Computed properties of Ti2Ta2SeS (Imma)

This crystal was derived from TiTaSe (P4/nmm) by replacing 50% of the Se by S in an ordered pattern.

Method
The geometry is from r2SCAN+D3(BJ) (500 eV cutoff) under symmetry constraints. Values from the hybrid HSE06+D3(BJ) and rVV10 follow a separate relaxation.

Computing times, on virtual CPUs of a shared AMD EPYC server
Method | k-points | One run
r2SCAN+D3(BJ) | 7×7×7 | 2 min on 1 CPU
rVV10 | 7×7×7 | 92 s on 1 CPU
r2SCAN+D3(BJ)-ATM | 7×7×7 | 95 s on 2 CPUs
HSE06+D3(BJ) | 7×7×7 | 73 s on 12 CPUs
One run is the wall time to compute the 12-atom cell from scratch, at fixed geometry with those k-points, plus any analysis of its bands, orbitals and charges, which differs between methods.

The formation energy's elemental references include the S8 molecule. HSE06+D3(BJ): In tests on layered crystals, this functional made a layer's own lattice about 1% too small, and put the layers about 3% too close. HSE06+D3(BJ) tends to make a metal's bands too wide and its moments too large, so a GGA is often nearer to measurement. The density of states is a broadened average over interpolated bands, and can be 20% or more from the value at the Fermi level itself.

Structure
The crystal is orthorhombic (Imma). Its primitive cell in POSCAR format:
Ti2Ta2SeS
1.0
-3.3138 3.3138 0
-3.3093 -3.3093 0
3.3115 -0.0022 9.5746
Ti Se S Ta
4 2 2 4
Direct
0.8801 0.8801 0.2602
0.3802 0.3802 0.2604
0.6199 0.1199 0.7398
0.1198 0.6198 0.7396
0.0651 0.0651 0.6301
0.4349 0.9349 0.3699
0.5764 0.5764 0.6527
0.9236 0.4236 0.3473
0.2096 0.2096 0.9192
0.7106 0.7106 0.9211
0.2904 0.7904 0.0808
0.7894 0.2894 0.0789

Properties
Property | r2SCAN+D3(BJ) | HSE06+D3(BJ) | rVV10
Formation energy (eV/atom) | −0.978 | −1.020 | −0.822
Volume per atom (Å³) | 17.50 | 16.24 | 18.46
Bulk modulus (GPa) | n/a | 120 | 68
Density of states within 0.4 eV of E_F (states/eV per atom) | 0.52 | 0.37 | 0.61
Shear modulus (GPa) | n/a | 86 | 45

It has no band gap in r2SCAN+D3(BJ), and the states at the Fermi level are mainly Ti d and Ta d. It has none in HSE06+D3(BJ) either.

Stability
At 0 K, r2SCAN+D3(BJ) finds no imaginary vibration at the zone centre. Its r2SCAN+D3(BJ) energy of mixing from TiTaSe and TiTaS in the P4/nmm structure is +6 meV/atom.